Relaxed structures: SrTe

Hydrostatic pressure was applied to SrTe. The atoms and the lattice relaxed at each pressure.

SrTe (Fm-3m), relaxed in PBE+D3 (Quantum ESPRESSO):
{"group": "Fm-3m", "cell": {"a": 6.652}, "sites": [["Sr", "4a", 0, 0, 0], ["Te", "4b", 0, 0, 0.5]]}

SrTe (Fm-3m), at 1 GPa, relaxed in PBEsol (VASP):
{"group": "Fm-3m", "cell": {"a": 6.556}, "sites": [["Sr", "4a", 0, 0, 0], ["Te", "4b", 0, 0, 0.5]]}

SrTe (Fm-3m), at 1 GPa, relaxed in PBE+D3 (Quantum ESPRESSO):
{"group": "Fm-3m", "cell": {"a": 6.592}, "sites": [["Sr", "4a", 0, 0, 0], ["Te", "4b", 0, 0, 0.5]]}

SrTe (Fm-3m), at 1 GPa, relaxed in r2SCAN (GPAW):
{"group": "Fm-3m", "cell": {"a": 6.643}, "sites": [["Sr", "4a", 0, 0, 0], ["Te", "4b", 0, 0, 0.5]]}

SrTe (Fm-3m), at 1 GPa, relaxed in LDA (SIESTA):
{"group": "Fm-3m", "cell": {"a": 6.487}, "sites": [["Sr", "4a", 0, 0, 0], ["Te", "4b", 0, 0, 0.5]]}

SrTe (Fm-3m), at 2 GPa, relaxed in PBEsol (VASP):
{"group": "Fm-3m", "cell": {"a": 6.504}, "sites": [["Sr", "4a", 0, 0, 0], ["Te", "4b", 0, 0, 0.5]]}

SrTe (Fm-3m), at 2 GPa, relaxed in PBE+D3 (Quantum ESPRESSO):
{"group": "Fm-3m", "cell": {"a": 6.539}, "sites": [["Sr", "4a", 0, 0, 0], ["Te", "4b", 0, 0, 0.5]]}

SrTe (Fm-3m), at 2 GPa, relaxed in r2SCAN (GPAW):
{"group": "Fm-3m", "cell": {"a": 6.59}, "sites": [["Sr", "4a", 0, 0, 0], ["Te", "4b", 0, 0, 0.5]]}

SrTe (Fm-3m), at 2 GPa, relaxed in LDA (SIESTA):
{"group": "Fm-3m", "cell": {"a": 6.442}, "sites": [["Sr", "4a", 0, 0, 0], ["Te", "4b", 0, 0, 0.5]]}

SrTe (Fm-3m), at 4 GPa, relaxed in PBEsol (VASP):
{"group": "Fm-3m", "cell": {"a": 6.414}, "sites": [["Sr", "4a", 0, 0, 0], ["Te", "4b", 0, 0, 0.5]]}

SrTe (Fm-3m), at 4 GPa, relaxed in PBE+D3 (Quantum ESPRESSO):
{"group": "Fm-3m", "cell": {"a": 6.446}, "sites": [["Sr", "4a", 0, 0, 0], ["Te", "4b", 0, 0, 0.5]]}

SrTe (Fm-3m), at 4 GPa, relaxed in r2SCAN (GPAW):
{"group": "Fm-3m", "cell": {"a": 6.499}, "sites": [["Sr", "4a", 0, 0, 0], ["Te", "4b", 0, 0, 0.5]]}

SrTe (Fm-3m), at 4 GPa, relaxed in LDA (SIESTA):
{"group": "Fm-3m", "cell": {"a": 6.362}, "sites": [["Sr", "4a", 0, 0, 0], ["Te", "4b", 0, 0, 0.5]]}
